Relaxed structures: Ni2BiSbO8

In Ni2BiSbO8, every Bi atom was replaced by P or As. Each began in the structure of Ni2BiSbO8, and the atoms and the lattice relaxed within its symmetry.

Ni2BiSbO8 (Imm2), spin-polarized, relaxed in HSE06:
{"group": "Imm2", "cell": {"a": 6.628, "b": 6.719, "c": 5.978}, "sites": [["Bi", "2b", 0, 0.5, 0.4995], ["Ni", "2a", 0, 0, 0.7578], ["Ni", "2b", 0, 0.5, 0.0067], ["O", "4c", 0.1899, 0.5, 0.232], ["O", "4c", 0.1941, 0.5, 0.7698], ["O", "4d", 0, 0.1821, 0.9963], ["O", "4d", 0, 0.1835, 0.5095], ["Sb", "2a", 0, 0, 0.2521]]}

Ni2SbPO8 (Imm2), spin-polarized, unstable to distortion according to a learned potential, relaxed in PBEsol:
{"group": "Imm2", "cell": {"a": 6.214, "b": 6.299, "c": 5.749}, "sites": [["Ni", "2a", 0, 0, 0.2397], ["Ni", "2b", 0, 0.5, 0.4936], ["O", "4c", 0.203, 0, 0.0062], ["O", "4c", 0.2066, 0, 0.4903], ["O", "4d", 0, 0.3222, 0.2196], ["O", "4d", 0, 0.3231, 0.7759], ["P", "2b", 0, 0.5, 0.0007], ["Sb", "2a", 0, 0, 0.7505]]}

Ni2SbPO8 (Imm2), spin-polarized, unstable to distortion according to a learned potential, relaxed in HSE06:
{"group": "Imm2", "cell": {"a": 6.31, "b": 6.361, "c": 5.687}, "sites": [["Ni", "2a", 0, 0, 0.2426], ["Ni", "2b", 0, 0.5, 0.491], ["O", "4c", 0.1955, 0, 0.0089], ["O", "4c", 0.2025, 0, 0.4918], ["O", "4d", 0, 0.3228, 0.778], ["O", "4d", 0, 0.329, 0.2147], ["P", "2b", 0, 0.5, 0.9954], ["Sb", "2a", 0, 0, 0.7529]]}

Ni2SbAsO8 (Imm2), spin-polarized, relaxed in PBEsol:
{"group": "Imm2", "cell": {"a": 6.309, "b": 6.378, "c": 5.874}, "sites": [["As", "2b", 0, 0.5, 0.0014], ["Ni", "2a", 0, 0, 0.2403], ["Ni", "2b", 0, 0.5, 0.4933], ["O", "4c", 0.1988, 0, 0.4898], ["O", "4c", 0.1995, 0, 0.0057], ["O", "4d", 0, 0.3133, 0.2387], ["O", "4d", 0, 0.3166, 0.7572], ["Sb", "2a", 0, 0, 0.7511]]}

Ni2SbAsO8 (Imm2), spin-polarized, relaxed in HSE06:
{"group": "Imm2", "cell": {"a": 6.405, "b": 6.465, "c": 5.753}, "sites": [["As", "2b", 0, 0.5, 0.9991], ["Ni", "2a", 0, 0, 0.2419], ["Ni", "2b", 0, 0.5, 0.4911], ["O", "4c", 0.192, 0, 0.007], ["O", "4c", 0.1983, 0, 0.4913], ["O", "4d", 0, 0.3167, 0.7584], ["O", "4d", 0, 0.3206, 0.2361], ["Sb", "2a", 0, 0, 0.7512]]}
